Relaxed structures: Zn4S3Se

A uniaxial stress strained Zn4S3Se along [0001]. Positive strain is tensile. The atoms and the rest of the lattice relaxed, so that the only stress is the imposed one.

Zn4S3Se (P3m1), -1% uniaxial strain along [0001], relaxed in LDA (Quantum ESPRESSO):
{"group": "P3m1", "cell": {"a": 3.796, "c": 12.291}, "sites": [["S", "1a", 0, 0, 0.3065], ["S", "1a", 0, 0, 0.8171], ["S", "1c", "2/3", "1/3", 0.0613], ["Se", "1b", "1/3", "2/3", 0.5636], ["Zn", "1a", 0, 0, 0.0031], ["Zn", "1a", 0, 0, 0.4915], ["Zn", "1b", "1/3", "2/3", 0.7591], ["Zn", "1c", "2/3", "1/3", 0.2478]]}

Zn4S3Se (P3m1), +1% uniaxial strain along [0001], relaxed in LDA (Quantum ESPRESSO):
{"group": "P3m1", "cell": {"a": 3.777, "c": 12.54}, "sites": [["S", "1a", 0, 0, 0.3078], ["S", "1a", 0, 0, 0.8182], ["S", "1c", "2/3", "1/3", 0.0626], ["Se", "1b", "1/3", "2/3", 0.5646], ["Zn", "1a", 0, 0, 0.0019], ["Zn", "1a", 0, 0, 0.4904], ["Zn", "1b", "1/3", "2/3", 0.7577], ["Zn", "1c", "2/3", "1/3", 0.2468]]}

Zn4S3Se (P3m1), +2% uniaxial strain along [0001], relaxed in LDA (Quantum ESPRESSO):
{"group": "P3m1", "cell": {"a": 3.768, "c": 12.664}, "sites": [["S", "1a", 0, 0, 0.3083], ["S", "1a", 0, 0, 0.8187], ["S", "1c", "2/3", "1/3", 0.0632], ["Se", "1b", "1/3", "2/3", 0.5651], ["Zn", "1a", 0, 0, 0.0013], ["Zn", "1a", 0, 0, 0.49], ["Zn", "1b", "1/3", "2/3", 0.7571], ["Zn", "1c", "2/3", "1/3", 0.2462]]}

Zn4S3Se (P3m1), +2% uniaxial strain along [0001], other dimensions held, relaxed in LDA (Quantum ESPRESSO):
{"group": "P3m1", "cell": {"a": 3.786, "c": 12.664}, "sites": [["S", "1a", 0, 0, 0.3081], ["S", "1a", 0, 0, 0.8185], ["S", "1c", "2/3", "1/3", 0.063], ["Se", "1b", "1/3", "2/3", 0.5647], ["Zn", "1a", 0, 0, 0.0016], ["Zn", "1a", 0, 0, 0.4901], ["Zn", "1b", "1/3", "2/3", 0.7573], ["Zn", "1c", "2/3", "1/3", 0.2466]]}
